Relaxed structures: InGa3Al2N6

In InGa3Al2N6, one N atom in 18 (site 5 of 6) was replaced by C, S or Se. All runs used one cell of 36 atoms, in which the atoms and the lattice relaxed.

InGa3Al2N6 (P3m1), relaxed in PBE (VASP):
{"group": "P3m1", "cell": {"a": 3.242, "c": 15.898}, "sites": [["Al", "1c", "2/3", "1/3", 0.3391], ["Al", "1c", "2/3", "1/3", 0.6598], ["Ga", "1b", "1/3", "2/3", 0.1786], ["Ga", "1b", "1/3", "2/3", 0.4989], ["Ga", "1b", "1/3", "2/3", 0.8198], ["In", "1c", "2/3", "1/3", 0.9985], ["N", "1b", "1/3", "2/3", 0.0561], ["N", "1b", "1/3", "2/3", 0.3746], ["N", "1b", "1/3", "2/3", 0.6952], ["N", "1c", "2/3", "1/3", 0.2194], ["N", "1c", "2/3", "1/3", 0.5401], ["N", "1c", "2/3", "1/3", 0.86]]}

C substituting for N (site 5 of 6) in InGa3Al2N6 (P3m1), 1 in 18, spin-polarized, relaxed in PBE (VASP):
{"group": "P31m", "cell": {"a": 5.607, "c": 16.006}, "sites": [["Al", "3c", 0, 0.3331, 0.6591], ["Al", "3c", 0, 0.3342, 0.3403], ["C", "1a", 0, 0, 0.0582], ["Ga", "1a", 0, 0, 0.1807], ["Ga", "1a", 0, 0, 0.4989], ["Ga", "1a", 0, 0, 0.8189], ["Ga", "2b", "1/3", "2/3", 0.1798], ["Ga", "2b", "1/3", "2/3", 0.4994], ["Ga", "2b", "1/3", "2/3", 0.8178], ["In", "3c", 0, 0.3318, 0.9958], ["N", "1a", 0, 0, 0.3753], ["N", "1a", 0, 0, 0.695], ["N", "2b", "1/3", "2/3", 0.0562], ["N", "2b", "1/3", "2/3", 0.376], ["N", "2b", "1/3", "2/3", 0.6942], ["N", "3c", 0, 0.333, 0.5403], ["N", "3c", 0, 0.3353, 0.8584], ["N", "3c", 0, 0.3357, 0.2215]]}

S substituting for N (site 5 of 6) in InGa3Al2N6 (P3m1), 1 in 18, spin-polarized, relaxed in PBE (VASP):
{"group": "P31m", "cell": {"a": 5.647, "c": 16.229}, "sites": [["Al", "3c", 0, 0.3321, 0.6572], ["Al", "3c", 0, 0.3393, 0.3445], ["Ga", "1a", 0, 0, 0.2036], ["Ga", "1a", 0, 0, 0.4994], ["Ga", "1a", 0, 0, 0.8158], ["Ga", "2b", "1/3", "2/3", 0.181], ["Ga", "2b", "1/3", "2/3", 0.5011], ["Ga", "2b", "1/3", "2/3", 0.8127], ["In", "3c", 0, 0.3758, 0.9886], ["N", "1a", 0, 0, 0.3754], ["N", "1a", 0, 0, 0.6918], ["N", "2b", "1/3", "2/3", 0.0599], ["N", "2b", "1/3", "2/3", 0.3788], ["N", "2b", "1/3", "2/3", 0.6902], ["N", "3c", 0, 0.3321, 0.5393], ["N", "3c", 0, 0.3352, 0.8525], ["N", "3c", 0, 0.3401, 0.2264], ["S", "1a", 0, 0, 0.0606]]}

Se substituting for N (site 5 of 6) in InGa3Al2N6 (P3m1), 1 in 18, spin-polarized, relaxed in PBE (VASP):
{"group": "P31m", "cell": {"a": 5.663, "c": 16.276}, "sites": [["Al", "3c", 0, 0.3317, 0.6569], ["Al", "3c", 0, 0.3409, 0.3455], ["Ga", "1a", 0, 0, 0.2085], ["Ga", "1a", 0, 0, 0.4995], ["Ga", "1a", 0, 0, 0.8157], ["Ga", "2b", "1/3", "2/3", 0.1815], ["Ga", "2b", "1/3", "2/3", 0.5017], ["Ga", "2b", "1/3", "2/3", 0.8112], ["In", "3c", 0, 0.3883, 0.9867], ["N", "1a", 0, 0, 0.3755], ["N", "1a", 0, 0, 0.6916], ["N", "2b", "1/3", "2/3", 0.0603], ["N", "2b", "1/3", "2/3", 0.3798], ["N", "2b", "1/3", "2/3", 0.6891], ["N", "3c", 0, 0.3317, 0.5392], ["N", "3c", 0, 0.3366, 0.851], ["N", "3c", 0, 0.3417, 0.2278], ["Se", "1a", 0, 0, 0.06]]}
